CaLa2Ag6 (P6/mmm)

The starting structure is a calculated one from the Alexandria database (agm005611470).

We optimised the atoms and lattice with plane-wave r2SCAN in our DFT code, keeping the symmetry. We then ran the hybrid HSE06 (our DFT code) on the result. For comparison we relaxed it with PBEsol (our DFT code) and the machine-learned potential PET-OMat-S.

Computing times, on virtual CPUs of a shared AMD EPYC server
Method | k-points | One run
r2SCAN (our DFT code) | 5×5×10 | 48 s on 1 CPU
r2SCAN (VASP) | 5×5×10 | not given
PBEsol (our DFT code) | 5×5×10 | 35 s on 1 CPU
r2SCAN+SOC (our DFT code) | 5×5×10 | 91 s on 2 CPUs
OFR2 (VASP) | 5×5×10 | not given
mBEEF (VASP) | 5×5×10 | not given
HSE06 (our DFT code) | 5×5×10 | 71 s on 12 CPUs
PET-OMat-S | n/a | under 1 s on 1 CPU
One run is the wall time to compute the 9-atom cell from scratch, at fixed geometry with those k-points, plus any analysis of its bands, orbitals and charges, which differs between methods.

HSE06 tends to make a metal's bands too wide and its moments too large, so a GGA is often nearer to measurement. The density of states is a broadened average over interpolated bands, and can be 20% or more from the value at the Fermi level itself.

data_CaLa2Ag6
_symmetry_space_group_name_H-M 'P6/mmm'
_symmetry_Int_Tables_number 191
_cell_length_a 8.284
_cell_length_b 8.284
_cell_length_c 3.683
_cell_angle_alpha 90
_cell_angle_beta 90
_cell_angle_gamma 120
loop_
_atom_site_label
_atom_site_fract_x
_atom_site_fract_y
_atom_site_fract_z
Ca1 0 0 0
Ag1 0 0.3314 0.5
La1 0.3333 0.6667 0

Property | Method and value
Formation energy (eV/atom) | r2SCAN gives −0.271, PBEsol gives −0.252, PET-OMat-S gives −0.297
Volume per atom (Å³) | r2SCAN gives 24.32, PBEsol gives 23.15, PET-OMat-S gives 24.82
Bulk modulus (GPa) | PBEsol gives 57, PET-OMat-S gives 47
Density of states at E_F (states/eV per atom) | r2SCAN gives 0.72, HSE06 gives 0.62, PBEsol gives 0.76
Shear modulus (GPa) | PBEsol gives 17, PET-OMat-S gives 14
Debye temperature from elasticity (K) | PBEsol gives 177, PET-OMat-S gives 158
Highest phonon at Γ (cm⁻¹) | PBEsol gives 168, PET-OMat-S gives 155

It has no band gap in r2SCAN. It has none in HSE06 either.

At 0 K, PBEsol finds no imaginary vibration at the zone centre, though PET-OMat-S finds a vibration that is very soft or unstable.